Relaxed structures: LaPd2As2

Films of LaPd2As2 with (100) faces were cut to different thicknesses. Each has the bulk's composition, and bare surfaces. Indices refer to the conventional cell of the ordered crystal (I4/mmm). The in-plane lattice was held at the bulk's, and all atoms relaxed.

The (100) surface of LaPd2As2 (I4/mmm), 4.3 Å film, relaxed in PBE (Quantum ESPRESSO):
10
Lattice="4.3513 0 0 0 10.5583 0 0 0 15.1724" pbc="T T F"
As 2.176 2.157 5.914
As 2.176 8.402 5.914
Pd 0 3.006 6.769
Pd 0 7.552 6.769
La 0 0 6.97
La 2.176 5.279 8.202
Pd 2.176 2.273 8.403
Pd 2.176 8.285 8.403
As 0 3.123 9.258
As 0 7.436 9.258

The (100) surface of LaPd2As2 (I4/mmm), 6.5 Å film, relaxed in PBE (Quantum ESPRESSO):
15
Lattice="4.3513 0 0 0 10.5583 0 0 0 17.3447" pbc="T T F"
As 2.176 1.261 6.332
As 2.176 9.297 6.332
Pd 0 2.47 6.67
Pd 0 8.088 6.67
La 2.176 5.279 6.786
La 0 0 8.672
Pd 2.176 2.474 8.672
As 0 3.946 8.672
As 0 6.612 8.672
Pd 2.176 8.085 8.672
La 2.176 5.279 10.559
Pd 0 2.47 10.674
Pd 0 8.088 10.674
As 2.176 1.261 11.012
As 2.176 9.297 11.012

The (100) surface of LaPd2As2 (I4/mmm), 8.7 Å film, relaxed in PBE (Quantum ESPRESSO):
20
Lattice="4.3513 0 0 0 10.5583 0 0 0 19.5171" pbc="T T F"
As 2.176 1.286 6.258
As 2.176 9.272 6.258
Pd 0 2.451 6.688
Pd 0 8.107 6.688
La 2.176 5.279 6.83
La 0 0 8.628
Pd 2.176 2.533 8.593
Pd 2.176 8.025 8.593
As 0 3.968 8.676
As 0 6.59 8.676
As 2.176 1.311 10.841
As 2.176 9.247 10.841
Pd 0 2.746 10.924
La 2.176 5.279 10.889
Pd 0 7.812 10.924
La 0 0 12.687
Pd 2.176 2.828 12.829
Pd 2.176 7.73 12.829
As 0 3.993 13.259
As 0 6.565 13.259
